Relaxed structures: Ge4Si

In Ge4Si, every Si atom was replaced by C or Sn. Each began in the structure of Ge4Si, and the atoms and the lattice relaxed within its symmetry.

Ge4Sn (C2/m), relaxed in PBEsol (GPAW):
{"group": "C2/m", "cell": {"a": 13.734, "b": 4.139, "c": 10.135, "beta": 119.34}, "sites": [["Ge", "4i", 0.0057, 0.5, 0.8816], ["Ge", "4i", 0.0863, 0, 0.2637], ["Ge", "4i", 0.0928, 0, 0.5106], ["Ge", "4i", 0.2009, 0.5, 0.931], ["Sn", "4i", 0.2026, 0.5, 0.6717]]}
